Orthorhombic SrYAuS3 from first principles

SrYAuS3 was modelled from SrYCuS3 (Cmcm) by replacing Cu by Au.

Method
We optimised the atoms and lattice with plane-wave r2SCAN in our DFT code, keeping the symmetry. We then ran the hybrid HSE06 (Quantum ESPRESSO) on the result. For comparison we relaxed it with PBEsol (our DFT code) and the machine-learned potential PET-OMat-S.

Computing times, on virtual CPUs of a shared AMD EPYC server
Method | k-points | One run
r2SCAN (our DFT code) | 7×7×3 | 75 s on 1 CPU
PBEsol (our DFT code) | 7×7×3 | 53 s on 1 CPU
SCAN (GPAW) | 7×7×3 | not given
HLE17 (VASP) | 7×7×3 | not given
HSE06 (Quantum ESPRESSO) | 4×4×2 | not given
HSEsol (our DFT code) | 4×4×2 | 75 s on 2 CPUs
PET-OMat-S | n/a | under 1 s on 1 CPU
One run is the wall time to compute the 12-atom cell from scratch, at fixed geometry with those k-points, plus any analysis of its bands, orbitals and charges, which differs between methods.

The formation energy's elemental references include the S8 molecule.

Structure
Orthorhombic, Cmcm (No. 63), with a = 4.013 Å, b = 13.274 Å, c = 10.310 Å
S 4c (0, 0.0867, 1/4), 8f (0, 0.3598, 0.0542)
Au 4c (0, 0.4654, 1/4)
Sr 4c (0, 0.2484, 3/4)
Y 4a (0, 0, 0)

Properties
Property | Method and value
Band gap (eV) | r2SCAN gives 2.02, HSE06 gives 2.52, PBEsol gives 1.52
Formation energy (eV/atom) | r2SCAN gives −1.812, PBEsol gives −1.628, PET-OMat-S gives −1.569
Volume per atom (Å³) | r2SCAN gives 22.88, PBEsol gives 21.94, PET-OMat-S gives 23.10
Bulk modulus (GPa) | PBEsol gives 61
Harmonic-mean hole mass (m_e) | r2SCAN gives 0.63, PBEsol gives 0.50
Mean electronic permittivity | r2SCAN gives 6.42, PBEsol gives 7.52
Shear modulus (GPa) | PBEsol gives 18
Debye temperature from elasticity (K) | PBEsol gives 208
Highest TO phonon at Γ (cm⁻¹) | r2SCAN gives 306, PBEsol gives 304, PET-OMat-S gives 298

In r2SCAN the gap is direct; the valence edge is mainly S p and Au d; the conduction edge is mainly Au s, S s and S p.

Stability
At 0 K, r2SCAN finds it unstable, with imaginary vibration at the zone centre (down to 29i cm⁻¹).